Relaxed structures: GaAlAs2

In GaAlAs2, every As atom was replaced by P or Sb. Each began in the structure of GaAlAs2, and the atoms and the lattice relaxed within its symmetry.

GaAlAs2 (R3m), relaxed in r2SCAN (VASP):
{"group": "R3m", "cell": {"a": 4.012, "c": 39.279}, "sites": [["Al", "3a", 0, 0, 0.25], ["Al", "3a", 0, 0, 0.4999], ["As", "3a", 0, 0, 0.0625], ["As", "3a", 0, 0, 0.3125], ["As", "3a", 0, 0, 0.5625], ["As", "3a", 0, 0, 0.8126], ["Ga", "3a", 0, 0, 0.0001], ["Ga", "3a", 0, 0, 0.75]]}

GaAlAs2 (R3m), relaxed in revTPSS (VASP):
{"group": "R3m", "cell": {"a": 4.017, "c": 39.313}, "sites": [["Al", "3a", 0, 0, 0.25], ["Al", "3a", 0, 0, 0.4998], ["As", "3a", 0, 0, 0.0625], ["As", "3a", 0, 0, 0.3126], ["As", "3a", 0, 0, 0.5625], ["As", "3a", 0, 0, 0.8125], ["Ga", "3a", 0, 0, 0.0001], ["Ga", "3a", 0, 0, 0.7499]]}

GaAlP2 (R3m), relaxed in r2SCAN (VASP):
{"group": "R3m", "cell": {"a": 3.862, "c": 37.82}, "sites": [["Al", "3a", 0, 0, 0.2501], ["Al", "3a", 0, 0, 0.4999], ["Ga", "3a", 0, 0, 0.0001], ["Ga", "3a", 0, 0, 0.7499], ["P", "3a", 0, 0, 0.0625], ["P", "3a", 0, 0, 0.3126], ["P", "3a", 0, 0, 0.5625], ["P", "3a", 0, 0, 0.8124]]}

GaAlP2 (R3m), relaxed in revTPSS (VASP):
{"group": "R3m", "cell": {"a": 3.867, "c": 37.883}, "sites": [["Al", "3a", 0, 0, 0.5002], ["Al", "3a", 0, 0, 0.7499], ["Ga", "3a", 0, 0, 0.2501], ["Ga", "3a", 0, 0, 0.9998], ["P", "3a", 0, 0, 0.1876], ["P", "3a", 0, 0, 0.4375], ["P", "3a", 0, 0, 0.6874], ["P", "3a", 0, 0, 0.9375]]}

GaAlSb2 (R3m), relaxed in revTPSS (VASP):
{"group": "R3m", "cell": {"a": 4.354, "c": 42.572}, "sites": [["Al", "3a", 0, 0, 0.2503], ["Al", "3a", 0, 0, 0.4996], ["Ga", "3a", 0, 0, 0.0004], ["Ga", "3a", 0, 0, 0.7496], ["Sb", "3a", 0, 0, 0.0625], ["Sb", "3a", 0, 0, 0.3131], ["Sb", "3a", 0, 0, 0.5625], ["Sb", "3a", 0, 0, 0.812]]}

GaAlP2 (R3m), held on the lattice of GaAlAs2, relaxed in r2SCAN (VASP):
{"group": "R3m", "cell": {"a": 4.012, "c": 39.279}, "sites": [["Al", "3a", 0, 0, 0.5001], ["Al", "3a", 0, 0, 0.75], ["Ga", "3a", 0, 0, 0.25], ["Ga", "3a", 0, 0, 0.9999], ["P", "3a", 0, 0, 0.1874], ["P", "3a", 0, 0, 0.4375], ["P", "3a", 0, 0, 0.6876], ["P", "3a", 0, 0, 0.9375]]}

GaAlP2 (R3m), held on the lattice of GaAlAs2, relaxed in revTPSS (VASP):
{"group": "R3m", "cell": {"a": 4.017, "c": 39.313}, "sites": [["Al", "3a", 0, 0, 0.5001], ["Al", "3a", 0, 0, 0.75], ["Ga", "3a", 0, 0, 0.25], ["Ga", "3a", 0, 0, 0.9999], ["P", "3a", 0, 0, 0.1873], ["P", "3a", 0, 0, 0.4375], ["P", "3a", 0, 0, 0.6876], ["P", "3a", 0, 0, 0.9375]]}
